Crystal record: ZnLa3O (Pm-3m)

ZnLa3O was derived from MgLa3O (Pm-3m) by replacing Mg by Zn.

The geometry is from r2SCAN (our DFT code, 500 eV cutoff) under symmetry constraints. Values from the hybrid HSE06 (our DFT code) and PBEsol (VASP) follow a separate relaxation.

Computing times, on virtual CPUs of a shared AMD EPYC server
Method | k-points | One run
r2SCAN (our DFT code) | 7×7×7 | 25 s on 1 CPU
r2SCAN (VASP) | 7×7×7 | not given
PBEsol (VASP) | 7×7×7 | not given
SCAN (VASP) | 7×7×7 | not given
HSE06 (our DFT code) | 6×6×6 | 33 s on 2 CPUs
HSE12s (our DFT code) | 6×6×6 | 38 s on 2 CPUs
One run is the wall time to compute the 5-atom cell from scratch, at fixed geometry with those k-points, plus any analysis of its bands, orbitals and charges, which differs between methods.

A machine-learned potential finds that this structure, once disturbed, distorts and gains at least 15 meV per atom. HSE06 tends to make a metal's bands too wide and its moments too large, so a GGA is often nearer to measurement. The density of states is a broadened average over interpolated bands, and can be 20% or more from the value at the Fermi level itself.

The crystal is cubic (Pm-3m). Its primitive cell in POSCAR format:
ZnLa3O
1.0
5.0216 0 0
0 5.0216 0
0 0 5.0216
O Zn La
1 1 3
Direct
0.5 0.5 0.5
0 0 0
0 0.5 0.5
0.5 0 0.5
0.5 0.5 0

At 0 K, r2SCAN finds no imaginary vibration at the zone centre, though the machine-learned potential SevenNet-l3i5 finds it unstable, with imaginary vibration in a supercell of 40 atoms (down to 34i cm⁻¹).

Formation energy (eV/atom): r2SCAN gives −1.347, HSE06 gives −1.280, PBEsol gives −1.280
Volume per atom (Å³): r2SCAN gives 25.33, HSE06 gives 25.49, PBEsol gives 24.22
Bulk modulus (GPa): HSE06 gives 64
Density of states at E_F (states/eV per atom): r2SCAN gives 0.61, HSE06 gives 0.55, PBEsol gives 0.64
Shear modulus (GPa): HSE06 gives 36

It has no band gap in r2SCAN, and the states at the Fermi level are mainly La d. It has none in HSE06 or HSE12s either. With 10×10×10 k-points in place of 7×7×7, r2SCAN gives a density of states at E_F of 0.68 states/eV per atom. The machine-learned potential SevenNet-l3i5 disagrees on the shear modulus, giving 18 GPa. Local-orbital vdW-DF2 in the program SIESTA disagrees on the volume per atom, giving 27.30 Å³.